Relaxed structures: BiInSe3

Sheets with different numbers of (001) layers were taken from layered BiInSe3, stacked as in the bulk. Indices refer to the conventional cell of the ordered crystal (P21/m). On the hexagonal axes of the simpler crystal in which In and Bi aren't told apart, (001) is of the type {0001}. Each sheet stands free in vacuum, and its atoms and in-plane lattice relaxed.

BiInSe3 (P21/m), relaxed in PBE+D3 (CP2K):
{"group": "P2_1/m", "cell": {"a": 7.137, "b": 4.081, "c": 9.717, "beta": 103.74}, "sites": [["Bi", "2e", 0.35, 0.75, 0.8027], ["In", "2e", 0.1484, 0.75, 0.2001], ["Se", "2e", 0.0388, 0.25, 0.3511], ["Se", "2e", 0.2277, 0.25, 0.009], ["Se", "2e", 0.4733, 0.25, 0.6421]]}

A sheet of BiInSe3 (P21/m), 1 layer, relaxed in PBE+D3(BJ) (VASP):
10
Lattice="4.0261 0 0 0 7.0244 0 0 0 19.7313" pbc="T T F"
Se 3.02 2.877 6.467
Se 1.007 6.5 6.537
In 3.02 0.583 7.984
Bi 1.007 4.108 7.994
Se 1.007 1.577 9.787
Se 3.02 5.447 9.944
Bi 3.02 2.916 11.737
In 1.007 6.442 11.748
Se 3.02 0.525 13.194
Se 1.007 4.147 13.264

A sheet of BiInSe3 (P21/m), 1 layer, relaxed in PBE+D3 (CP2K):
10
Lattice="4.06 0 0 0 7.1029 0 0 0 19.7313" pbc="T T F"
Se 3.045 2.92 6.451
Se 1.015 6.582 6.531
In 3.045 0.606 7.972
Bi 1.015 4.161 7.984
Se 1.015 1.6 9.782
Se 3.045 5.503 9.949
Bi 3.045 2.942 11.748
In 1.015 6.497 11.76
Se 3.045 0.521 13.2
Se 1.015 4.183 13.28

A sheet of BiInSe3 (P21/m), 2 layers, relaxed in PBE+D3(BJ) (VASP):
20
Lattice="4.0346 0 0 0 7.0402 0 0 0 29.0589" pbc="T T F"
Se 3.026 2.873 6.461
Se 1.009 6.501 6.524
In 3.026 0.569 7.966
Bi 1.009 4.109 7.981
Se 1.009 1.568 9.767
Se 3.026 5.452 9.929
Bi 3.026 2.907 11.698
In 1.009 6.448 11.731
Se 3.026 0.524 13.168
Se 1.009 4.141 13.225
Se 3.026 5.199 15.834
Se 1.009 1.775 15.891
In 3.026 2.891 17.328
Bi 1.009 6.432 17.361
Se 1.009 3.888 19.13
Se 3.026 0.731 19.292
In 1.009 1.729 21.093
Bi 3.026 5.23 21.078
Se 3.026 2.838 22.535
Se 1.009 6.466 22.598

A sheet of BiInSe3 (P21/m), 2 layers, relaxed in PBE+D3 (CP2K):
20
Lattice="4.0704 0 0 0 7.1205 0 0 0 29.0589" pbc="T T F"
Se 3.053 2.917 6.399
Se 1.018 6.588 6.469
In 3.053 0.592 7.907
Bi 1.018 4.165 7.921
Se 1.018 1.598 9.716
Se 3.053 5.518 9.883
Bi 3.053 2.945 11.66
In 1.018 6.518 11.695
Se 3.053 0.532 13.119
Se 1.018 4.191 13.186
Se 1.018 1.793 15.939
Se 3.053 5.254 15.873
In 3.053 2.927 17.364
Bi 1.018 6.501 17.399
Se 1.018 3.928 19.176
Se 3.053 0.727 19.343
Bi 3.053 5.28 21.138
In 1.018 1.733 21.152
Se 3.053 2.857 22.59
Se 1.018 6.529 22.66
